Relaxed structures: In3GaAlP5

The amount of Se in In3GaAlP5 was varied, by putting it in place of one P atom (site 5 of 5) in cells of 20 and 10 atoms. In each cell the atoms and the lattice relaxed.

In3GaAlP5 (Imm2), relaxed in LDA (CP2K):
{"group": "Imm2", "cell": {"a": 4.004, "b": 4.004, "c": 28.389}, "sites": [["Al", "2b", 0, 0.5, 0.9985], ["Ga", "2b", 0, 0.5, 0.8016], ["In", "2b", 0, 0.5, 0.203], ["In", "2b", 0, 0.5, 0.4001], ["In", "2b", 0, 0.5, 0.5969], ["P", "2a", 0, 0, 0.15], ["P", "2a", 0, 0, 0.3467], ["P", "2a", 0, 0, 0.5432], ["P", "2a", 0, 0, 0.7565], ["P", "2a", 0, 0, 0.9537]]}

Se substituting for P (site 5 of 5) in In3GaAlP5 (Imm2), 10% Se, relaxed in r2SCAN (VASP):
20
Lattice="-4.0516 4.0821 0 -4.052 -4.0824 0 2.026 2.0412 14.4649" pbc="T T T"
Al -4.053 -3.987 0.058
Al -4.051 -0.096 0.058
P -6.078 0 1.283
P -2.026 0 1.288
In -6.073 2.038 2.836
In -2.03 2.044 2.836
P -4.052 -2.041 4.348
P -4.052 2.041 4.364
In -4.044 -0.004 5.875
In -0.007 0.004 5.875
P -2.026 0 7.426
P -2.026 4.082 7.4
Ga -6.076 2.03 8.674
Ga -2.027 2.052 8.674
P -4.052 2.041 9.995
P 0 2.041 9.995
In -3.91 0 11.451
In -0.142 0 11.451
Se -2.026 4.082 13.142
P -2.026 0 13.155

Se substituting for P (site 5 of 5) in In3GaAlP5 (Imm2), 10% Se, relaxed in PBEsol (VASP):
20
Lattice="-4.0498 4.0692 0 -4.0472 -4.0666 0 2.0236 2.0333 14.4007" pbc="T T T"
Al -4.049 -3.973 0.058
Al -4.047 -0.092 0.058
P -6.073 0.002 1.285
P -2.024 0.001 1.292
In -6.068 2.033 2.829
In -2.03 2.038 2.829
P -4.048 -2.033 4.328
P -4.049 2.035 4.345
In -4.041 -0.004 5.849
In -0.008 0.005 5.849
P -2.024 0.001 7.389
P -2.026 4.069 7.363
Ga -6.072 2.025 8.638
Ga -2.026 2.046 8.638
P -4.049 2.035 9.943
P -0.001 2.034 9.941
In -3.92 0 11.404
In -0.128 0.001 11.404
P -2.024 0.001 13.084
Se -2.026 4.069 13.081

Se substituting for P (site 5 of 5) in In3GaAlP5 (Imm2), 10% Se, relaxed in LDA (CP2K):
20
Lattice="-4.0252 4.0426 0 -4.021 -4.0384 0 2.0105 2.0192 14.3068" pbc="T T T"
Al -4.023 -3.95 0.056
Al -4.021 -0.087 0.056
P -6.035 0.003 1.272
P -2.012 0.001 1.279
In -6.029 2.02 2.81
In -2.019 2.025 2.81
P -4.022 -2.018 4.297
P -4.024 2.022 4.315
In -4.014 -0.004 5.81
In -0.009 0.006 5.81
P -2.012 0.001 7.341
P -2.014 4.042 7.313
Ga -6.034 2.011 8.583
Ga -2.014 2.034 8.583
P -4.024 2.022 9.88
P -0.001 2.02 9.876
In -3.898 0.001 11.335
In -0.125 0.002 11.335
P -2.012 0.001 13.004
Se -2.014 4.042 12.996

Se substituting for P (site 5 of 5) in In3GaAlP5 (Imm2), 20% Se, relaxed in r2SCAN (VASP):
10
Lattice="4.045 0 0 0 4.0874 0 2.0225 2.0437 14.9306" pbc="T T T"
Al 4.045 4.087 0.213
P 2.022 4.087 1.435
In 2.022 2.044 2.996
P 4.045 2.044 4.516
In 4.045 4.087 6.041
P 2.022 4.087 7.581
Ga 2.022 2.044 8.848
P 4.045 2.044 10.172
In 4.045 4.087 11.691
Se 2.022 4.087 13.696

Se substituting for P (site 5 of 5) in In3GaAlP5 (Imm2), 20% Se, relaxed in PBEsol (VASP):
10
Lattice="4.0347 0 0 0 4.0859 0 2.0174 2.0429 14.7812" pbc="T T T"
Al 4.035 4.086 0.193
P 2.017 4.086 1.416
In 2.017 2.043 2.96
P 4.035 2.043 4.477
In 4.035 4.086 5.987
P 2.017 4.086 7.524
Ga 2.017 2.043 8.776
P 4.035 2.043 10.092
In 4.035 4.086 11.579
Se 2.017 4.086 13.512

Se substituting for P (site 5 of 5) in In3GaAlP5 (Imm2), 20% Se, relaxed in LDA (CP2K):
10
Lattice="4.0061 0 0 0 4.0616 0 2.0031 2.0308 14.662" pbc="T T T"
Al 4.006 4.062 0.186
P 2.003 4.062 1.397
In 2.003 2.031 2.932
P 4.006 2.031 4.44
In 4.006 4.062 5.939
P 2.003 4.062 7.467
Ga 2.003 2.031 8.708
P 4.006 2.031 10.017
In 4.006 4.062 11.492
Se 2.003 4.062 13.4
